Relaxed structures: NaTbO2

Biaxial strain was applied to NaTbO2 in the (001) plane. Positive strain is tensile. The atoms and the rest of the lattice relaxed, so that the only stress is the imposed one.

NaTbO2 (I41/amd), spin-polarized, relaxed in HISS:
{"group": "I4_1/amd", "origin": 2, "cell": {"a": 4.608, "c": 10.425}, "sites": [["Na", "4a", 0, 0.25, 0.875], ["O", "8e", 0, 0.25, 0.1544], ["Tb", "4b", 0, 0.25, 0.375]]}

NaTbO2 (I41/amd), -1% biaxial strain in the (001) plane, spin-polarized, relaxed in PBEsol:
{"group": "I4_1/amd", "origin": 2, "cell": {"a": 4.557, "c": 10.403}, "sites": [["Na", "4a", 0, 0.25, 0.875], ["O", "8e", 0, 0.25, 0.1549], ["Tb", "4b", 0, 0.25, 0.375]]}

NaTbO2 (I41/amd), -1% biaxial strain in the (001) plane, spin-polarized, relaxed in r2SCAN:
{"group": "I4_1/amd", "origin": 2, "cell": {"a": 4.58, "c": 10.423}, "sites": [["Na", "4a", 0, 0.25, 0.875], ["O", "8e", 0, 0.25, 0.1537], ["Tb", "4b", 0, 0.25, 0.375]]}

NaTbO2 (I41/amd), -1% biaxial strain in the (001) plane, spin-polarized, relaxed in HISS:
{"group": "I4_1/amd", "origin": 2, "cell": {"a": 4.562, "c": 10.564}, "sites": [["Na", "4a", 0, 0.25, 0.875], ["O", "8e", 0, 0.25, 0.1564], ["Tb", "4b", 0, 0.25, 0.375]]}

NaTbO2 (I41/amd), -0.5% biaxial strain in the (001) plane, spin-polarized, relaxed in PBEsol:
{"group": "I4_1/amd", "origin": 2, "cell": {"a": 4.58, "c": 10.334}, "sites": [["Na", "4a", 0, 0.25, 0.875], ["O", "8e", 0, 0.25, 0.1539], ["Tb", "4b", 0, 0.25, 0.375]]}

NaTbO2 (I41/amd), -0.5% biaxial strain in the (001) plane, spin-polarized, relaxed in r2SCAN:
{"group": "I4_1/amd", "origin": 2, "cell": {"a": 4.603, "c": 10.354}, "sites": [["Na", "4a", 0, 0.25, 0.875], ["O", "8e", 0, 0.25, 0.1527], ["Tb", "4b", 0, 0.25, 0.375]]}

NaTbO2 (I41/amd), -0.5% biaxial strain in the (001) plane, spin-polarized, relaxed in HISS:
{"group": "I4_1/amd", "origin": 2, "cell": {"a": 4.585, "c": 10.492}, "sites": [["Na", "4a", 0, 0.25, 0.875], ["O", "8e", 0, 0.25, 0.1554], ["Tb", "4b", 0, 0.25, 0.375]]}

NaTbO2 (I41/amd), +0.5% biaxial strain in the (001) plane, spin-polarized, relaxed in PBEsol:
{"group": "I4_1/amd", "origin": 2, "cell": {"a": 4.626, "c": 10.209}, "sites": [["Na", "4a", 0, 0.25, 0.875], ["O", "8e", 0, 0.25, 0.1521], ["Tb", "4b", 0, 0.25, 0.375]]}

NaTbO2 (I41/amd), +0.5% biaxial strain in the (001) plane, spin-polarized, relaxed in r2SCAN:
{"group": "I4_1/amd", "origin": 2, "cell": {"a": 4.649, "c": 10.228}, "sites": [["Na", "4a", 0, 0.25, 0.875], ["O", "8e", 0, 0.25, 0.1509], ["Tb", "4b", 0, 0.25, 0.375]]}

NaTbO2 (I41/amd), +0.5% biaxial strain in the (001) plane, spin-polarized, relaxed in HISS:
{"group": "I4_1/amd", "origin": 2, "cell": {"a": 4.631, "c": 10.36}, "sites": [["Na", "4a", 0, 0.25, 0.875], ["O", "8e", 0, 0.25, 0.1535], ["Tb", "4b", 0, 0.25, 0.375]]}

NaTbO2 (I41/amd), +1% biaxial strain in the (001) plane, spin-polarized, relaxed in PBEsol:
{"group": "I4_1/amd", "origin": 2, "cell": {"a": 4.649, "c": 10.151}, "sites": [["Na", "4a", 0, 0.25, 0.875], ["O", "8e", 0, 0.25, 0.1512], ["Tb", "4b", 0, 0.25, 0.375]]}

NaTbO2 (I41/amd), +1% biaxial strain in the (001) plane, spin-polarized, relaxed in r2SCAN:
{"group": "I4_1/amd", "origin": 2, "cell": {"a": 4.672, "c": 10.17}, "sites": [["Na", "4a", 0, 0.25, 0.875], ["O", "8e", 0, 0.25, 0.1501], ["Tb", "4b", 0, 0.25, 0.375]]}

NaTbO2 (I41/amd), +1% biaxial strain in the (001) plane, spin-polarized, relaxed in HISS:
{"group": "I4_1/amd", "origin": 2, "cell": {"a": 4.654, "c": 10.298}, "sites": [["Na", "4a", 0, 0.25, 0.875], ["O", "8e", 0, 0.25, 0.1526], ["Tb", "4b", 0, 0.25, 0.375]]}

NaTbO2 (I41/amd), +1% biaxial strain in the (001) plane, other dimensions held, spin-polarized, relaxed in PBEsol:
{"group": "I4_1/amd", "origin": 2, "cell": {"a": 4.649, "c": 10.27}, "sites": [["Na", "4a", 0, 0.25, 0.875], ["O", "8e", 0, 0.25, 0.153], ["Tb", "4b", 0, 0.25, 0.375]]}

NaTbO2 (I41/amd), +1% biaxial strain in the (001) plane, other dimensions held, spin-polarized, relaxed in r2SCAN:
{"group": "I4_1/amd", "origin": 2, "cell": {"a": 4.672, "c": 10.29}, "sites": [["Na", "4a", 0, 0.25, 0.875], ["O", "8e", 0, 0.25, 0.1519], ["Tb", "4b", 0, 0.25, 0.375]]}

NaTbO2 (I41/amd), +1% biaxial strain in the (001) plane, other dimensions held, spin-polarized, relaxed in HISS:
{"group": "I4_1/amd", "origin": 2, "cell": {"a": 4.654, "c": 10.425}, "sites": [["Na", "4a", 0, 0.25, 0.875], ["O", "8e", 0, 0.25, 0.1544], ["Tb", "4b", 0, 0.25, 0.375]]}
